Monoclinic Se5O from first principles

Se5O was modelled from Se5S (C2; itself made from Se by substitution) by replacing S by O.

Method
The geometry is from PBE+D3(BJ) (GPAW, 800 eV cutoff) under symmetry constraints. Single-point runs followed with r2SCAN (VASP) and PBE+rVV10L (VASP). Values from the machine-learned potential MACE-MPA-0+D3(BJ) follow a separate relaxation.

Computing times, on virtual CPUs of a shared server
Method | k-points | One run
PBE+D3(BJ) (GPAW) | 7×7×5 | 4.1 min on 2 CPUs
PBE+rVV10L (VASP) | 7×7×5 | not given
r2SCAN (VASP) | 7×7×5 | not given
MACE-MPA-0+D3(BJ) | n/a | under 1 s on 1 CPU
One run is the wall time to compute the 6-atom cell from scratch, at fixed geometry with those k-points, plus any analysis of its bands, orbitals and charges, which differs between methods.

Properties
Property | Method and value
Band gap (eV) | PBE+D3(BJ) gives 0.59, r2SCAN gives 0.80, PBE+rVV10L gives 0.56
Formation energy (eV/atom) | PBE+D3(BJ) gives −0.029, MACE-MPA-0+D3(BJ) gives −0.083
Volume per atom (Å³) | PBE+D3(BJ) gives 23.08, MACE-MPA-0+D3(BJ) gives 26.81
Harmonic-mean electron mass (m_e) | PBE+rVV10L gives 0.383
Harmonic-mean hole mass (m_e) | PBE+rVV10L gives 0.45

In PBE+D3(BJ) the gap is indirect; the valence edge is mainly Se p; the conduction edge is mainly Se p.

Stability
At 0 K, MACE-MPA-0+D3(BJ) finds it unstable, with imaginary vibration in a supercell of 48 atoms (down to 27i cm⁻¹).

Structure
The crystal is monoclinic, C2 (No. 5), with a = 11.342 Å, b = 4.325 Å, c = 6.861 Å, β = 124.6°. Its sites are O 2a (0, 0.883, 0); Se 4c (0.1529, 0.114, 0.037), 4c (0.3297, 0.091, 0.458), 2b (0, 0.208, 1/2).